Relaxed structures: BaSrHfZrO6

In BaSrHfZrO6, every Sr atom was replaced by Mg, Ca or Pb. Each began in the structure of BaSrHfZrO6, and the atoms and the lattice relaxed within its symmetry.

BaPbHfZrO6 (Pmmm), unstable to distortion according to a learned potential, relaxed in PBEsol (VASP):
{"group": "Pmmm", "cell": {"a": 4.15, "b": 5.866, "c": 5.867}, "sites": [["Ba", "1c", 0, 0, 0.5], ["Hf", "1h", 0.5, 0.5, 0.5], ["O", "1a", 0, 0, 0], ["O", "1g", 0, 0.5, 0.5], ["O", "4v", 0.5, 0.2511, 0.2515], ["Pb", "1e", 0, 0.5, 0], ["Zr", "1b", 0.5, 0, 0]]}

BaCaHfZrO6 (Pmmm), held on the lattice of BaSrHfZrO6, relaxed in PBEsol (VASP):
{"group": "Pmmm", "cell": {"a": 4.142, "b": 5.86, "c": 5.863}, "sites": [["Ba", "1e", 0, 0.5, 0], ["Ca", "1c", 0, 0, 0.5], ["Hf", "1h", 0.5, 0.5, 0.5], ["O", "1a", 0, 0, 0], ["O", "1g", 0, 0.5, 0.5], ["O", "4v", 0.5, 0.247, 0.2555], ["Zr", "1b", 0.5, 0, 0]]}
